Computed properties of Li2NbOsO6 (R3)

The starting structure is that of LiOsO3 (R3c), with half of the Os replaced by Nb in one ordered arrangement.

How was it computed?
LDA: plane-wave DFT (Quantum ESPRESSO), gave the structure
SevenNet-0: machine-learned potential, relaxed for itself

Computing times, on virtual CPUs of a shared server
Method | k-points | One run
LDA (Quantum ESPRESSO) | 7×7×7 | 1.8 min on 4 CPUs
r2SCAN (VASP) | 7×7×7 | not given
SevenNet-0 | n/a | under 1 s on 1 CPU
One run is the wall time to compute the 10-atom cell from scratch, at fixed geometry with those k-points, plus any analysis of its bands, orbitals and charges, which differs between methods.

The density of states is a broadened average over interpolated bands, and can be 20% or more from the value at the Fermi level itself.

Where are the atoms?
The crystal is trigonal (R3). Its primitive cell in extended XYZ format, in Å:
10
Lattice="-2.5339 -1.4629 -4.4963 0 2.9259 -4.4963 2.5339 -1.4629 -4.4963" pbc="T T T"
Li 0 0 -9.65
Li 0 0 -2.889
O 1.008 -1.277 -5.645
O -1.609 -0.234 -5.645
O 0.602 1.511 -5.645
O 1.571 0.213 -7.918
O -0.601 -1.467 -7.918
O -0.97 1.254 -7.918
Nb 0 0 -6.726
Os 0 0 -13.486

What does the calculation predict?
Property | Method and value
Formation energy (eV/atom) | LDA gives −2.258, SevenNet-0 gives −1.924
Volume per atom (Å³) | LDA gives 10.00, SevenNet-0 gives 10.72
Bulk modulus (GPa) | SevenNet-0 gives 115
Density of states at E_F (states/eV per atom) | LDA gives 0.58

It has no band gap in LDA, and the states at the Fermi level are mainly Os d and O p.

What is known of its stability?
At 0 K, SevenNet-0 finds no imaginary vibration in a supercell of 80 atoms.